Relaxed structures: WSSe

Biaxial strain was applied to WSSe in the (0001) plane. Positive strain is tensile. Indices refer to the conventional cell of the ordered crystal (P-6m2). The atoms and the rest of the lattice relaxed, so that the only stress is the imposed one.

WSSe (P-6m2), -0.8% biaxial strain in the (0001) plane, relaxed in PBE+D3(BJ) (GPAW):
{"group": "P-6m2", "cell": {"a": 3.187, "c": 24.994}, "sites": [["S", "2g", 0, 0, 0.0626], ["S", "2h", "1/3", "2/3", 0.1789], ["Se", "2g", 0, 0, 0.4312], ["Se", "2h", "1/3", "2/3", 0.3102], ["W", "1c", "1/3", "2/3", 0], ["W", "1d", "1/3", "2/3", 0.5], ["W", "2g", 0, 0, 0.241]]}

WSSe (P-6m2), -1.6% biaxial strain in the (0001) plane, relaxed in PBE+D3(BJ) (GPAW):
{"group": "P-6m2", "cell": {"a": 3.161, "c": 25.065}, "sites": [["S", "2g", 0, 0, 0.0627], ["S", "2h", "1/3", "2/3", 0.1787], ["Se", "2g", 0, 0, 0.431], ["Se", "2h", "1/3", "2/3", 0.3104], ["W", "1c", "1/3", "2/3", 0], ["W", "1d", "1/3", "2/3", 0.5], ["W", "2g", 0, 0, 0.241]]}

WSSe (P-6m2), -2.4% biaxial strain in the (0001) plane, other dimensions held, relaxed in PBE+D3(BJ) (GPAW):
{"group": "P-6m2", "cell": {"a": 3.136, "c": 24.918}, "sites": [["S", "2g", 0, 0, 0.0634], ["S", "2h", "1/3", "2/3", 0.1778], ["Se", "2g", 0, 0, 0.4302], ["Se", "2h", "1/3", "2/3", 0.311], ["W", "1c", "1/3", "2/3", 0], ["W", "1d", "1/3", "2/3", 0.5], ["W", "2g", 0, 0, 0.2408]]}
